Relaxed structures: HfTi2VO8

One point defect at a time was put into HfTi2VO8: O vacancy (site 4 of 8); Ti vacancy (site 1 of 2); Hf-on-Ti antisite (site 2 of 2). The perfect cell has 24 atoms. Its lattice was held, and the atoms relaxed.

HfTi2VO8 (Pm), spin-polarized, relaxed in r2SCAN:
{"group": "Pm", "cell": {"a": 4.616, "b": 3.043, "c": 9.239, "beta": 90.07}, "sites": [["Hf", "1b", 0.0053, 0.5, 0.0065], ["O", "1a", 0.1844, 0, 0.5918], ["O", "1a", 0.2113, 0, 0.1077], ["O", "1a", 0.7909, 0, 0.3982], ["O", "1a", 0.7941, 0, 0.8952], ["O", "1b", 0.2952, 0.5, 0.3501], ["O", "1b", 0.3106, 0.5, 0.8366], ["O", "1b", 0.6802, 0.5, 0.161], ["O", "1b", 0.691, 0.5, 0.644], ["Ti", "1a", 0.5112, 0, 0.7462], ["Ti", "1b", 0.0145, 0.5, 0.5], ["V", "1a", 0.5114, 0, 0.2627]]}

HfTi2VO8 (Pm), spin-polarized, relaxed in PBEsol:
{"group": "Pm", "cell": {"a": 4.615, "b": 3.02, "c": 9.243, "beta": 90.25}, "sites": [["Hf", "1b", 0.0064, 0.5, 0.9934], ["O", "1a", 0.1872, 0, 0.4086], ["O", "1a", 0.2082, 0, 0.8923], ["O", "1a", 0.7912, 0, 0.1047], ["O", "1a", 0.7937, 0, 0.6013], ["O", "1b", 0.2957, 0.5, 0.652], ["O", "1b", 0.3079, 0.5, 0.1642], ["O", "1b", 0.6738, 0.5, 0.8398], ["O", "1b", 0.6921, 0.5, 0.3561], ["Ti", "1a", 0.5123, 0, 0.2532], ["Ti", "1b", 0.0158, 0.5, 0.4989], ["V", "1a", 0.5158, 0, 0.7357]]}

A neutral O vacancy (site 4 of 8) in HfTi2VO8 (Pm), 24-atom cell, spin-polarized, relaxed in r2SCAN:
23
Lattice="-4.6156 3.0435 -0.0028 4.6156 3.0435 0.0028 -0.0057 -3.0435 -9.2386" pbc="T T T"
Hf 0.075 1.522 -9.184
O -0.891 -0.017 -8.235
O 3.725 0.017 -8.232
O 1.496 1.522 -7.738
V -2.208 -0.154 -6.738
V 2.407 0.154 -6.735
O -1.571 1.522 -6.101
O 3.286 1.522 -5.885
O 0.851 0.018 -5.519
O 0.851 3.026 -5.519
Ti -0.103 1.522 -4.731
Ti -4.528 1.522 -4.599
O -0.953 0.026 -3.754
O -0.953 3.018 -3.754
O 1.349 1.522 -3.26
O -3.264 1.522 -3.208
Ti 2.283 2.977 -2.44
Ti -2.333 3.11 -2.443
O -1.509 1.522 -1.553
O -1.399 4.565 -1.528
O 1.016 2.987 -0.884
O -3.6 3.1 -0.887
Hf -0.21 1.522 -0.179

A neutral O vacancy (site 4 of 8) in HfTi2VO8 (Pm), 24-atom cell, spin-polarized, relaxed in PBEsol:
23
Lattice="-4.6154 3.0202 0.0101 4.6154 3.0202 -0.0101 0.0201 -3.0202 -9.2427" pbc="T T T"
Hf 0.094 1.51 -9.172
O -0.896 -0.02 -8.223
O 3.719 0.02 -8.233
O 1.509 1.51 -7.73
V -2.191 -0.143 -6.723
V 2.425 0.143 -6.733
O -1.58 1.51 -6.126
O 3.28 1.51 -5.916
O 0.882 0.009 -5.547
O 0.882 3.011 -5.547
Ti -0.063 1.51 -4.715
Ti -4.515 1.51 -4.579
O -0.939 0.024 -3.77
O -0.939 2.996 -3.77
O 1.359 1.51 -3.276
O -3.248 1.51 -3.203
Ti 2.3 2.959 -2.443
Ti -2.316 3.081 -2.433
O -1.485 1.51 -1.554
O -1.394 4.53 -1.523
O 1.015 2.973 -0.884
O -3.6 3.068 -0.874
Hf -0.194 1.51 -0.164

A neutral Ti vacancy (site 1 of 2) in HfTi2VO8 (Pm), 24-atom cell, spin-polarized, relaxed in r2SCAN:
23
Lattice="-4.6156 3.0435 -0.0028 4.6156 3.0435 0.0028 -0.0057 -3.0435 -9.2386" pbc="T T T"
Hf -0.12 -1.524 -9.198
Hf -0.12 1.524 -9.198
O 3.416 0 -8.327
O -0.914 0 -8.044
O -3.179 1.366 -7.764
O 1.437 1.678 -7.761
V -2.519 0 -6.966
V 2.444 0 -6.627
O 3.233 1.38 -6.046
O -1.382 1.664 -6.049
O 0.959 0 -5.705
O 1.087 3.043 -5.557
Ti 0.03 1.503 -4.45
Ti 0.03 4.584 -4.45
O -0.838 0 -3.923
O -0.876 3.043 -3.843
O 1.407 1.456 -3.33
O -3.209 1.587 -3.333
Ti -2.528 3.043 -2.469
O -1.266 1.918 -1.505
O -1.266 4.169 -1.505
O -3.796 3.043 -0.964
O 1.028 3.043 -0.753

A neutral Ti vacancy (site 1 of 2) in HfTi2VO8 (Pm), 24-atom cell, spin-polarized, relaxed in PBEsol:
23
Lattice="-4.6154 3.0202 0.0101 4.6154 3.0202 -0.0101 0.0201 -3.0202 -9.2427" pbc="T T T"
O 3.519 0 -8.263
O -0.888 0 -8.007
O -3.15 1.363 -7.752
O 1.465 1.657 -7.762
V -2.45 0 -7.005
V 2.514 0 -6.695
O 3.245 1.368 -6.018
O -1.37 1.652 -6.008
O 0.976 0 -5.717
O 1.094 3.02 -5.566
Ti -4.501 1.543 -4.511
Ti 0.114 1.478 -4.521
O -0.765 0 -3.91
O -0.844 3.02 -3.781
O 1.432 1.481 -3.354
O -3.183 1.539 -3.344
Ti -2.391 3.02 -2.559
O -1.529 1.897 -1.304
O -1.529 4.144 -1.304
O -3.93 3.02 -1.11
O 1.003 3.02 -0.727
Hf -0.05 1.526 -0.044
Hf -0.05 4.515 -0.044

A neutral Hf-on-Ti antisite (site 2 of 2) in HfTi2VO8 (Pm), 24-atom cell, spin-polarized, relaxed in r2SCAN:
24
Lattice="-4.6156 3.0435 -0.0028 4.6156 3.0435 0.0028 -0.0057 -3.0435 -9.2386" pbc="T T T"
Hf -0.083 -1.522 -9.142
O 3.619 -0.067 -8.246
O -0.996 0.067 -8.249
O 1.494 1.522 -7.814
O 1.402 -1.522 -7.709
V -2.339 -0.004 -6.877
V 2.277 0.004 -6.874
O 3.216 1.522 -6.103
O -1.419 1.522 -5.992
O 0.971 0.087 -5.576
O 0.971 2.956 -5.576
Hf 0.006 -1.522 -4.657
Ti -0.079 1.522 -4.63
O -0.892 0.077 -3.723
O -0.892 2.967 -3.723
O 1.447 1.522 -3.264
O -3.177 1.522 -3.199
Ti 2.283 3.028 -2.328
Ti -2.333 3.059 -2.331
O -1.391 4.565 -1.523
O -1.48 1.522 -1.421
O -3.671 3.105 -0.95
O 0.945 2.982 -0.947
Hf 0.051 4.565 -0.01

A neutral Hf-on-Ti antisite (site 2 of 2) in HfTi2VO8 (Pm), 24-atom cell, spin-polarized, relaxed in PBEsol:
24
Lattice="-4.6154 3.0202 0.0101 4.6154 3.0202 -0.0101 0.0201 -3.0202 -9.2427" pbc="T T T"
Hf -0.113 -1.51 -9.145
O 3.671 -0.108 -8.254
O -0.944 0.108 -8.244
O 1.574 1.51 -7.815
O 1.393 -1.51 -7.714
V 2.323 -0.053 -6.895
V -2.293 0.053 -6.885
O 3.167 1.51 -6.117
O -1.417 1.51 -5.988
O 0.946 0.072 -5.576
O 0.946 2.948 -5.576
Ti 0.043 1.51 -4.638
Hf 4.588 1.51 -4.648
O -0.907 0.099 -3.715
O -0.907 2.921 -3.715
O 1.455 1.51 -3.274
O -3.201 1.51 -3.176
Ti -2.307 3.034 -2.338
Ti 2.308 3.007 -2.348
O -1.368 4.53 -1.526
O -1.511 1.51 -1.402
O 0.951 2.919 -0.95
O -3.664 3.121 -0.94
Hf 0.125 4.53 -0.041
